Relaxed structures: CrCo3O8

Sheets with different numbers of (0001) layers were taken from layered CrCo3O8, stacked as in the bulk. Each sheet stands free in vacuum, and its atoms and in-plane lattice relaxed.

CrCo3O8 (R-3m), spin-polarized, relaxed in PBE+D3(BJ) (VASP):
{"group": "R-3m", "cell": {"a": 5.629, "c": 13.386}, "sites": [["Co", "9e", 0, 0.5, 0], ["Cr", "3a", 0, 0, 0], ["O", "6c", 0, 0, 0.2647], ["O", "18h", 0.0004, 0.5002, 0.2621]]}

A sheet of CrCo3O8 (R-3m), 1 layer, spin-polarized, relaxed in PBE+D3(BJ) (VASP):
12
Lattice="5.6272 0 0 -2.8136 4.8733 0 0 0 14.913" pbc="T T F"
O 0 1.625 6.498
O 2.814 1.624 6.536
O -1.406 4.061 6.498
O 1.406 4.061 6.498
Cr 0 0 7.456
Co 2.814 0 7.456
Co -1.407 2.437 7.456
Co 1.407 2.437 7.456
O 1.408 0.813 8.415
O 4.22 0.813 8.415
O 0 3.249 8.377
O 2.814 3.248 8.415

A sheet of CrCo3O8 (R-3m), 2 layers, spin-polarized, relaxed in PBE+D3(BJ) (VASP):
24
Lattice="5.6274 0 0 -2.8137 4.8735 0 0 0 19.3866" pbc="T T F"
O 0 1.626 6.473
O 2.814 1.625 6.512
O -1.406 4.061 6.473
O 1.406 4.061 6.473
Cr 0 0 7.444
Co -1.406 2.437 7.429
Co 1.406 2.437 7.429
Co 0 4.872 7.429
O 1.408 0.813 8.386
O 4.219 0.813 8.386
O 0 3.249 8.351
O 2.814 3.248 8.386
O 0 0 11.036
O 2.814 0.001 11
O 1.408 2.436 11
O 4.219 2.436 11
Cr 0 3.249 11.942
Co 1.406 0.812 11.958
Co 4.222 0.812 11.958
Co 2.814 3.25 11.958
O 0 1.623 12.914
O 2.814 1.625 12.875
O -1.408 4.062 12.914
O 1.408 4.062 12.914
